Relaxed structures: In7GaAs8

One point defect at a time was put into In7GaAs8: Ga-on-As antisite (site 1 of 4); In-on-As antisite (site 1 of 4); As vacancy (site 4 of 4). The perfect cell has 32 atoms. Its lattice was held, and the atoms relaxed.

In7GaAs8 (Cmm2), relaxed in r2SCAN:
{"group": "Cmm2", "cell": {"a": 8.566, "b": 17.114, "c": 6.047}, "sites": [["As", "4c", 0.25, 0.25, 0.4953], ["As", "4d", 0.2385, 0.5, 0.5149], ["As", "4e", 0, 0.125, 0.0059], ["As", "4e", 0, 0.3812, 0.9842], ["Ga", "2b", 0, 0.5, 0.7496], ["In", "2a", 0, 0, 0.7519], ["In", "4e", 0, 0.2503, 0.7492], ["In", "8f", 0.2449, 0.3773, 0.2499]]}

In7GaAs8 (started in Cmm2), relaxed in PBEsol (doubtful: it relaxed to a cell whose proportions differ from the given one's by over 8%):
{"group": "P2", "cell": {"a": 8.543, "b": 6.029, "c": 9.54, "beta": 116.6}, "sites": [["As", "1b", 0, 0.5046, 0.5], ["As", "1d", 0.5, 0.5044, 0.5], ["As", "2e", 0.125, 0.9939, 0.2499], ["As", "2e", 0.2613, 0.4852, 0], ["As", "2e", 0.381, 0.0158, 0.7621], ["Ga", "1c", 0.5, 0.2506, 0], ["In", "1a", 0, 0.2486, 0], ["In", "2e", 0.1324, 0.7502, 0.7546], ["In", "2e", 0.2501, 0.2506, 0.5003], ["In", "2e", 0.3779, 0.7502, 0.2455]]}

In7GaAs8 (Cmm2), relaxed in r2SCAN+rVV10:
{"group": "Cmm2", "cell": {"a": 8.53, "b": 17.041, "c": 6.021}, "sites": [["As", "4c", 0.25, 0.25, 0.4952], ["As", "4d", 0.2384, 0.5, 0.5151], ["As", "4e", 0, 0.125, 0.0063], ["As", "4e", 0, 0.3812, 0.9837], ["Ga", "2b", 0, 0.5, 0.7496], ["In", "2a", 0, 0, 0.7516], ["In", "4e", 0, 0.2501, 0.7493], ["In", "8f", 0.2447, 0.3773, 0.2499]]}

A neutral Ga-on-As antisite (site 1 of 4) in In7GaAs8 (Cmm2), 32-atom cell, relaxed in r2SCAN:
32
Lattice="4.283 -8.5571 0 8.5659 0 6.047 -8.5659 0 6.047" pbc="T T T"
In 2.099 -6.461 1.493
In 2.168 -2.097 1.533
As 2.145 -4.291 2.987
As 2.035 -8.554 3.109
As 6.504 -8.549 3.127
Ga 8.547 -8.543 4.537
In -4.262 -4.288 4.536
In 4.286 -4.232 4.517
Ga -4.281 -0.037 4.531
In 0.017 -4.287 4.578
In -0.022 -0.012 4.604
As 0.005 -6.561 5.945
As 8.554 -6.509 5.954
As -4.3 -2.057 5.959
As 4.297 -2.009 5.96
As -4.273 -6.434 6.083
As 4.277 -6.378 6.069
Ga 0.003 -2.164 6.066
As 8.565 -2.14 6.079
In -2.159 -2.067 7.522
In 2.158 -2.099 7.527
In 6.451 -6.469 7.554
In -2.085 -6.446 7.557
In 2.1 -6.449 7.563
In 6.395 -2.112 7.578
As -2.132 -4.26 9.026
As 2.159 -4.265 9.043
As 6.442 -4.293 9.048
As -2.254 0.001 9.163
As 2.24 -0.008 9.155
In 0.009 -4.278 10.567
In -0.007 -0.009 10.581

A neutral Ga-on-As antisite (site 1 of 4) in In7GaAs8 (Cmm2), 32-atom cell, relaxed in PBEsol (doubtful: it relaxed to a cell whose proportions differ from the given one's by over 8%):
32
Lattice="4.2716 -8.5308 0 8.5432 0 6.0288 -8.5432 0 6.0288" pbc="T T T"
In 2.091 -6.441 1.472
In 2.17 -2.088 1.52
As 2.16 -4.28 2.963
As 2.005 -8.528 3.079
As 6.471 -8.53 3.124
Ga 8.51 -8.522 4.534
In -4.234 -4.275 4.538
In 0.042 -4.255 4.532
In 4.29 -4.234 4.499
Ga -4.279 -0.021 4.517
In -0.059 -0.019 4.549
As 0.001 -6.512 5.929
As 8.523 -6.486 5.935
As -4.278 -2.041 5.941
As 4.272 -2.019 5.944
As 4.27 -6.388 6.049
As -4.255 -6.418 6.068
Ga 0.01 -2.154 6.068
As 8.542 -2.133 6.062
In 6.434 -6.455 7.535
In -2.08 -6.425 7.54
In 2.095 -6.427 7.54
In 2.161 -2.119 7.532
In 6.37 -2.114 7.545
In -2.162 -2.029 7.518
As 2.169 -4.266 9.036
As 6.431 -4.279 9.023
As -2.112 -4.239 8.989
As 2.226 -0.012 9.128
As 2.014 -8.515 9.152
In 0.014 -4.261 10.539
In -0.009 -0.01 10.55

A neutral Ga-on-As antisite (site 1 of 4) in In7GaAs8 (Cmm2), 32-atom cell, relaxed in r2SCAN+rVV10:
32
Lattice="4.2648 -8.5205 0 8.5296 0 6.0208 -8.5296 0 6.0208" pbc="T T T"
In 2.088 -6.436 1.486
In 2.16 -2.087 1.528
As 2.135 -4.274 2.974
As 2.027 -8.517 3.098
As 6.476 -8.511 3.114
Ga 8.51 -8.505 4.517
In -4.244 -4.273 4.518
In 4.268 -4.215 4.498
Ga -4.263 -0.038 4.512
In 0.017 -4.264 4.561
In -0.021 -0.013 4.584
As 0.005 -6.533 5.916
As 8.517 -6.48 5.925
As -4.283 -2.05 5.933
As 4.28 -2 5.933
As 4.259 -6.35 6.044
Ga 0.003 -2.152 6.042
As -4.254 -6.409 6.058
As 8.528 -2.13 6.054
In -2.074 -6.418 7.524
In 2.089 -6.422 7.531
In 6.425 -6.444 7.522
In -2.15 -2.057 7.487
In 2.149 -2.089 7.491
In 6.366 -2.103 7.547
As 6.415 -4.276 9.009
As -2.123 -4.24 8.986
As 2.151 -4.246 9.003
As -2.247 0 9.123
As 2.232 -0.01 9.117
In 0.009 -4.256 10.521
In -0.007 -0.01 10.532

A neutral In-on-As antisite (site 1 of 4) in In7GaAs8 (Cmm2), 32-atom cell, relaxed in r2SCAN:
32
Lattice="4.283 -8.5571 0 8.5659 0 6.047 -8.5659 0 6.047" pbc="T T T"
In 2.097 -6.463 1.466
In 2.156 -2.092 1.527
As 2.173 -4.3 2.956
As 2.012 -8.545 3.085
As 6.516 -8.54 3.114
In 4.249 -8.474 4.522
In 0.029 -4.386 4.49
In 4.283 -4.225 4.53
Ga -4.278 -0.043 4.545
Ga 8.536 -8.519 4.555
In -4.249 -4.315 4.557
As 0.014 -6.579 5.951
As 8.54 -6.489 5.953
As -4.326 -2.072 5.952
As 4.321 -1.996 5.955
As -4.26 -6.459 6.085
As 4.268 -6.362 6.074
In 0.004 -2.17 6.077
As 8.564 -2.141 6.075
In 6.443 -6.474 7.547
In -2.077 -6.442 7.551
In 2.099 -6.447 7.568
In -2.27 -2.055 7.595
In 2.269 -2.104 7.603
In 6.407 -2.112 7.573
As -2.143 -4.27 9.039
As 6.425 -4.301 9.03
As 2.176 -4.284 9.072
As 2.011 -8.532 9.191
As 6.535 -8.549 9.174
In 0.006 -4.268 10.562
In -0.004 -0.019 10.576

A neutral In-on-As antisite (site 1 of 4) in In7GaAs8 (Cmm2), 32-atom cell, relaxed in PBEsol (doubtful: it relaxed to a cell whose proportions differ from the given one's by over 8%):
32
Lattice="4.2716 -8.5308 0 8.5432 0 6.0288 -8.5432 0 6.0288" pbc="T T T"
In 2.089 -6.441 1.444
In 2.159 -2.082 1.514
As 2.197 -4.287 2.931
As 1.977 -8.518 3.051
As 6.481 -8.522 3.112
In 0.061 -4.348 4.442
In 4.197 -8.463 4.466
In 4.291 -4.23 4.514
Ga -4.278 -0.025 4.53
Ga 8.495 -8.497 4.554
In -4.216 -4.303 4.562
As 0.008 -6.523 5.932
As 8.508 -6.462 5.935
As -4.302 -2.055 5.932
As 4.292 -2.008 5.937
As -4.243 -6.446 6.071
As 4.262 -6.38 6.052
In 0.008 -2.159 6.084
As 8.541 -2.134 6.06
In 6.426 -6.457 7.529
In -2.071 -6.422 7.535
In 2.094 -6.426 7.541
In 6.378 -2.113 7.539
In 2.272 -2.13 7.612
In -2.275 -2.016 7.595
As 6.417 -4.284 9.008
As -2.121 -4.247 9
As 6.508 -8.527 9.143
As 2.19 -4.29 9.067
As 1.994 -8.487 9.183
In 0.012 -4.25 10.531
In -0.008 -0.022 10.544

A neutral In-on-As antisite (site 1 of 4) in In7GaAs8 (Cmm2), 32-atom cell, relaxed in r2SCAN+rVV10:
32
Lattice="4.2648 -8.5205 0 8.5296 0 6.0208 -8.5296 0 6.0208" pbc="T T T"
In 2.086 -6.437 1.457
In 2.147 -2.082 1.523
As 2.165 -4.283 2.941
As 2.002 -8.508 3.072
As 6.487 -8.503 3.103
Ga 8.498 -8.48 4.537
In 4.229 -8.441 4.503
In 0.031 -4.363 4.471
In -4.229 -4.302 4.541
In 4.265 -4.207 4.511
Ga -4.259 -0.045 4.526
As 0.015 -6.551 5.922
As 8.502 -6.458 5.925
As -4.311 -2.065 5.924
As 4.306 -1.987 5.927
As 4.249 -6.335 6.048
As -4.241 -6.437 6.061
In 0.004 -2.161 6.057
As 8.528 -2.131 6.051
In -2.065 -6.414 7.519
In 2.089 -6.419 7.535
In 6.416 -6.447 7.514
In 6.378 -2.104 7.542
In 2.263 -2.095 7.569
In -2.262 -2.042 7.56
As 2.17 -4.265 9.033
As 6.398 -4.284 8.992
As -2.134 -4.249 8.997
As 6.509 -8.513 9.135
As 2 -8.494 9.153
In 0.006 -4.245 10.514
In -0.005 -0.022 10.525

A neutral As vacancy (site 4 of 4) in In7GaAs8 (Cmm2), 32-atom cell, relaxed in r2SCAN:
31
Lattice="4.283 -8.5571 0 8.5659 0 6.047 -8.5659 0 6.047" pbc="T T T"
In 2.095 -6.31 1.537
In 2.131 -1.738 1.522
As -2.142 -4.252 3.016
As 2.107 -4.061 2.991
As 2.053 -8.46 3.11
In 4.478 -8.455 4.301
Ga 0.031 -8.525 4.547
In 4.311 -4.267 4.455
In -4.285 -4.277 4.561
In -0.007 -4.292 4.597
Ga 9.012 -8.547 4.837
As -0.137 -6.569 6.039
As 8.532 -6.465 5.977
As 4.259 -6.414 6.022
As 4.268 -2.064 5.973
As -4.304 -2.009 5.954
As 0.013 -2.035 5.989
As -4.292 -6.438 6.11
As 8.534 -2.149 6.055
In 2.055 -6.473 7.497
In -2.171 -2.267 7.493
In 6.389 -6.443 7.577
In 2.123 -2.086 7.567
In 6.393 -2.046 7.598
In -2.258 -7.077 7.77
As -2.147 -4.542 8.936
As 2.156 -4.301 9.025
As -2.223 -0.08 9.078
As 6.519 -8.548 9.17
In -0.031 -4.285 10.496
In 4.263 -8.554 10.59

A neutral As vacancy (site 4 of 4) in In7GaAs8 (Cmm2), 32-atom cell, relaxed in PBEsol (doubtful: it relaxed to a cell whose proportions differ from the given one's by over 8%):
31
Lattice="4.2716 -8.5308 0 8.5432 0 6.0288 -8.5432 0 6.0288" pbc="T T T"
In 2.089 -6.294 1.512
In 2.086 -1.739 1.592
As -2.143 -4.233 3.009
As 2.097 -4.075 2.994
As 2.029 -8.439 3.082
In 4.429 -8.467 4.268
In 4.314 -4.259 4.432
Ga 0.022 -8.502 4.55
In -0.016 -4.29 4.588
In -4.279 -4.248 4.559
Ga 8.999 -8.517 4.81
As 4.248 -2.066 5.941
As -0.155 -6.55 6.037
As 4.269 -6.418 5.972
As 8.501 -6.435 5.953
As 8.521 -2.136 6.042
As -4.34 -1.994 5.973
As 0.018 -2.037 5.966
As -4.262 -6.407 6.098
In 2.063 -6.466 7.451
In -2.175 -2.238 7.459
In 2.125 -2.078 7.542
In 6.375 -6.422 7.556
In 6.367 -2.047 7.554
In -2.251 -7.022 7.78
As -2.117 -4.501 8.903
As 2.168 -4.297 8.978
As -2.184 -0.073 9.044
As 6.51 -8.521 9.141
In -0.004 -4.263 10.461
In 4.269 -8.519 10.567

A neutral As vacancy (site 4 of 4) in In7GaAs8 (Cmm2), 32-atom cell, relaxed in r2SCAN+rVV10:
31
Lattice="4.2648 -8.5205 0 8.5296 0 6.0208 -8.5296 0 6.0208" pbc="T T T"
In 2.081 -6.277 1.527
In 2.124 -1.719 1.533
As -2.132 -4.229 3.001
As 2.097 -4.038 2.979
As 2.051 -8.415 3.101
In 4.482 -8.416 4.267
In 4.297 -4.251 4.433
Ga 0.034 -8.488 4.53
In -4.263 -4.264 4.546
In -0.008 -4.273 4.582
Ga 8.958 -8.509 4.802
As 8.488 -6.436 5.946
As 4.245 -2.056 5.941
As -4.294 -2.002 5.929
As -0.149 -6.541 6.018
As 4.24 -6.391 5.991
As 8.503 -2.138 6.036
As 0.015 -2.017 5.959
As -4.266 -6.413 6.094
In 2.042 -6.451 7.458
In 6.359 -6.414 7.546
In -2.164 -2.263 7.453
In 2.114 -2.08 7.536
In 6.361 -2.028 7.563
In -2.247 -7.065 7.759
As -2.133 -4.529 8.89
As 2.152 -4.29 8.986
As -2.215 -0.085 9.032
As 6.494 -8.512 9.133
In 4.243 -8.517 10.545
In -0.028 -4.26 10.451
